Relaxed structures: Bi3InSb2Te9

Sheets with different numbers of layers were taken from layered Bi3InSb2Te9, stacked as in the bulk. Each sheet stands free in vacuum, and its atoms and in-plane lattice relaxed.

Bi3InSb2Te9 (Cm), relaxed in rVV10:
{"group": "Cm", "cell": {"a": 20.68, "b": 4.44, "c": 14.4, "beta": 127.64}, "sites": [["Bi", "2a", 0.031, 0.5, 0.8651], ["Bi", "2a", 0.3011, 0.5, 0.8016], ["Bi", "2a", 0.366, 0.5, 0.531], ["In", "2a", 0.1311, 0, 0.4616], ["Sb", "2a", 0.1997, 0, 0.2024], ["Sb", "2a", 0.4654, 0, 0.1331], ["Te", "2a", 0.0008, 0, 0.0033], ["Te", "2a", 0.0542, 0, 0.7347], ["Te", "2a", 0.1174, 0.5, 0.5887], ["Te", "2a", 0.1662, 0.5, 0.3405], ["Te", "2a", 0.2193, 0.5, 0.0777], ["Te", "2a", 0.2831, 0, 0.9381], ["Te", "2a", 0.3315, 0, 0.6645], ["Te", "2a", 0.3825, 0, 0.3952], ["Te", "2a", 0.4507, 0.5, 0.2624]]}

A sheet of Bi3InSb2Te9 (Cm), 1 layer, relaxed in r2SCAN+D3(BJ):
15
Lattice="11.4003 0.0008 0 -0.8188 4.2417 0 0 0 20.6437" pbc="T T F"
Te 4.808 0.928 6.567
Te 8.186 3.78 6.57
Te 0.939 2.381 6.696
Sb 2.493 0.481 8.347
Bi 5.697 3.299 8.264
Bi 9.788 1.889 8.368
Te 7.272 1.404 10.337
Te 0.053 0.01 10.351
Te 3.313 2.839 10.42
In 4.801 0.927 12.318
Bi 8.135 3.77 12.348
Sb 0.791 2.352 12.41
Te 5.569 3.275 13.874
Te 2.413 0.466 14
Te 9.813 1.894 14.087

A sheet of Bi3InSb2Te9 (Cm), 1 layer, relaxed in rVV10:
15
Lattice="11.5966 -0.0017 0 -0.8338 4.3195 0 0 0 20.6437" pbc="T T F"
Te 4.894 0.945 6.499
Te 8.329 3.848 6.499
Te 0.948 2.423 6.618
Bi 5.796 3.359 8.222
Sb 2.532 0.489 8.305
Bi 9.954 1.921 8.324
Te 0.05 0.01 10.35
Te 7.401 1.429 10.332
Te 3.373 2.891 10.417
In 4.886 0.943 12.38
Sb 0.804 2.395 12.446
Bi 8.273 3.837 12.382
Te 5.676 3.336 13.957
Te 2.451 0.473 14.076
Te 9.974 1.925 14.151

A sheet of Bi3InSb2Te9 (Cm), 2 layers, relaxed in r2SCAN+D3(BJ):
30
Lattice="11.4141 -0.0011 0 -0.8205 4.2505 0 0 0 30.8888" pbc="T T F"
Te 4.823 0.931 6.502
Te 8.199 3.787 6.5
Te 0.944 2.387 6.624
Bi 5.705 3.306 8.197
Sb 2.499 0.482 8.27
Bi 9.804 1.893 8.288
Te 0.053 0.01 10.274
Te 7.291 1.407 10.269
Te 3.322 2.846 10.337
In 4.819 0.93 12.232
Sb 0.795 2.358 12.311
Bi 8.146 3.777 12.275
Te 5.577 3.281 13.801
Te 2.423 0.468 13.898
Te 9.836 1.899 14.013
Te 7.273 1.404 16.886
Te 3.082 2.799 16.906
Te 0.022 0.004 17.028
Bi 4.787 0.924 18.603
Sb 0.757 2.351 18.687
Bi 8.061 3.76 18.682
Te 2.401 0.463 20.737
Te 9.722 1.877 20.667
Te 5.543 3.274 20.666
In 3.081 2.799 22.637
Bi 7.231 1.396 22.672
Sb 10.469 4.225 22.724
Te 4.662 0.9 24.195
Te 0.682 2.336 24.307
Te 8.094 3.767 24.404

A sheet of Bi3InSb2Te9 (Cm), 2 layers, relaxed in rVV10:
30
Lattice="11.6515 -0.0012 0 -0.8376 4.3389 0 0 0 30.8888" pbc="T T F"
Te 4.915 0.949 6.478
Te 8.36 3.864 6.474
Te 0.947 2.433 6.595
Bi 5.81 3.372 8.194
Sb 2.535 0.489 8.269
Bi 9.991 1.929 8.282
Te 0.042 0.008 10.311
Te 7.441 1.436 10.3
Te 3.391 2.905 10.375
In 4.912 0.948 12.335
Bi 8.303 3.853 12.335
Sb 0.801 2.405 12.378
Te 5.706 3.352 13.927
Te 2.459 0.475 14.012
Te 10.022 1.935 14.111
Te 7.422 1.433 16.775
Te 3.171 2.862 16.807
Te 0.013 0.003 16.903
Bi 4.897 0.945 18.544
Sb 0.777 2.4 18.598
Bi 8.228 3.839 18.6
Te 9.923 1.915 20.625
Te 5.68 3.347 20.63
Te 2.46 0.475 20.69
Bi 7.398 1.428 22.676
In 3.162 2.861 22.657
Sb 10.699 4.316 22.717
Te 4.781 0.923 24.232
Te 0.707 2.387 24.331
Te 8.274 3.847 24.429
